Relaxed structures: PbF2

Films of PbF2 with (001) faces were cut to different thicknesses. Each has the bulk's composition, and bare surfaces. The in-plane lattice was held at the bulk's, and all atoms relaxed.

PbF2 (Pnma), relaxed in AM05 (SIESTA):
{"group": "Pnma", "cell": {"a": 6.468, "b": 3.911, "c": 7.726}, "sites": [["F", "4c", 0.0201, 0.75, 0.6537], ["F", "4c", 0.1415, 0.75, 0.0706], ["Pb", "4c", 0.2437, 0.75, 0.3962]]}

The (001) surface of PbF2 (Pnma), 3.9 Å film, relaxed in PBE (Quantum ESPRESSO):
6
Lattice="6.5696 0 0 0 3.9435 0 0 0 15.2828" pbc="T T F"
F 3.349 2.958 6.56
Pb 1.721 0.986 7.006
F 5.679 0.986 7.169
F 0.891 2.958 8.114
Pb 4.849 2.958 8.277
F 3.221 0.986 8.723

The (001) surface of PbF2 (Pnma), 3.9 Å film, relaxed in AM05 (SIESTA):
6
Lattice="6.4691 0 0 0 3.9117 0 0 0 15.2828" pbc="T T F"
F 3.269 2.934 6.544
Pb 1.692 0.978 6.989
F 5.592 0.978 7.132
F 0.877 2.934 8.151
Pb 4.777 2.934 8.294
F 3.2 0.978 8.739

The (001) surface of PbF2 (Pnma), 7.8 Å film, relaxed in PBE (Quantum ESPRESSO):
12
Lattice="6.5696 0 0 0 3.9435 0 0 0 19.1979" pbc="T T F"
F 3.279 2.958 6.596
Pb 1.769 0.986 6.958
F 5.717 0.986 7.16
F 0.936 2.958 8.189
Pb 4.955 2.958 8.339
F 3.053 0.986 8.833
F 6.338 0.986 10.364
Pb 1.67 2.958 10.859
F 4.221 2.958 11.009
F 2.432 0.986 12.038
Pb 5.054 0.986 12.24
F 6.564 2.958 12.602

The (001) surface of PbF2 (Pnma), 7.8 Å film, relaxed in AM05 (SIESTA):
12
Lattice="6.4691 0 0 0 3.9117 0 0 0 19.1979" pbc="T T F"
F 3.208 2.934 6.592
Pb 1.723 0.978 6.96
F 5.641 0.978 7.162
F 0.941 2.934 8.24
Pb 4.858 2.934 8.386
F 3.037 0.978 8.868
F 6.271 0.978 10.329
Pb 1.623 2.934 10.812
F 4.176 2.934 10.958
F 2.407 0.978 12.036
Pb 4.957 0.978 12.238
F 6.442 2.934 12.606

The (001) surface of PbF2 (Pnma), 11.7 Å film, relaxed in PBE (Quantum ESPRESSO):
18
Lattice="6.5696 0 0 0 3.9435 0 0 0 23.1129" pbc="T T F"
F 3.199 2.958 6.596
Pb 1.686 0.986 6.954
F 5.639 0.986 7.168
F 0.86 2.958 8.18
Pb 4.868 2.958 8.342
F 2.98 0.986 8.828
F 6.466 0.986 10.411
Pb 1.592 2.958 10.814
F 4.215 2.958 10.974
F 2.354 0.986 12.139
Pb 4.977 0.986 12.299
F 0.104 2.958 12.702
F 3.589 2.958 14.285
Pb 1.701 0.986 14.771
F 5.71 0.986 14.933
F 0.931 2.958 15.945
Pb 4.884 2.958 16.159
F 3.371 0.986 16.517

The (001) surface of PbF2 (Pnma), 11.7 Å film, relaxed in AM05 (SIESTA):
18
Lattice="6.4691 0 0 0 3.9117 0 0 0 23.1129" pbc="T T F"
F 3.14 2.934 6.624
Pb 1.651 0.978 6.975
F 5.567 0.978 7.196
F 0.866 2.934 8.24
Pb 4.79 2.934 8.422
F 2.951 0.978 8.898
F 6.361 0.978 10.372
Pb 1.571 2.934 10.781
F 4.151 2.934 10.973
F 2.318 0.978 12.14
Pb 4.898 0.978 12.332
F 0.108 2.934 12.741
F 3.518 2.934 14.215
Pb 1.679 0.978 14.691
F 5.603 0.978 14.873
F 0.902 2.934 15.917
Pb 4.818 2.934 16.138
F 3.329 0.978 16.489

The (001) surface of PbF2 (Pnma), 15.7 Å film, relaxed in PBE (Quantum ESPRESSO):
24
Lattice="6.5696 0 0 0 3.9435 0 0 0 27.028" pbc="T T F"
F 3.239 2.958 6.601
Pb 1.725 0.986 6.955
F 5.677 0.986 7.173
F 0.898 2.958 8.179
Pb 4.909 2.958 8.348
F 3.016 0.986 8.831
F 6.505 0.986 10.414
Pb 1.635 2.958 10.81
F 4.256 2.958 10.979
F 2.395 0.986 12.124
Pb 5.02 0.986 12.305
F 0.143 2.958 12.706
F 3.428 2.958 14.322
Pb 1.735 0.986 14.723
F 5.679 0.986 14.904
F 0.971 2.958 16.049
Pb 4.92 2.958 16.218
F 3.22 0.986 16.614
F 6.301 0.986 18.197
Pb 1.624 2.958 18.68
F 4.183 2.958 18.849
F 2.392 0.986 19.855
Pb 5.01 0.986 20.073
F 6.524 2.958 20.427

The (001) surface of PbF2 (Pnma), 15.7 Å film, relaxed in AM05 (SIESTA):
24
Lattice="6.4691 0 0 0 3.9117 0 0 0 27.028" pbc="T T F"
F 3.178 2.934 6.65
Pb 1.688 0.978 6.997
F 5.603 0.978 7.225
F 0.901 2.934 8.261
Pb 4.826 2.934 8.45
F 2.986 0.978 8.92
F 6.394 0.978 10.406
Pb 1.607 2.934 10.8
F 4.189 2.934 11.005
F 2.356 0.978 12.143
Pb 4.928 0.978 12.369
F 0.158 2.934 12.779
F 3.393 2.934 14.249
Pb 1.694 0.978 14.659
F 5.591 0.978 14.884
F 0.955 2.934 16.023
Pb 4.841 2.934 16.228
F 3.159 0.978 16.622
F 6.22 0.978 18.108
Pb 1.592 2.934 18.578
F 4.135 2.934 18.767
F 2.369 0.978 19.803
Pb 4.923 0.978 20.031
F 6.412 2.934 20.378
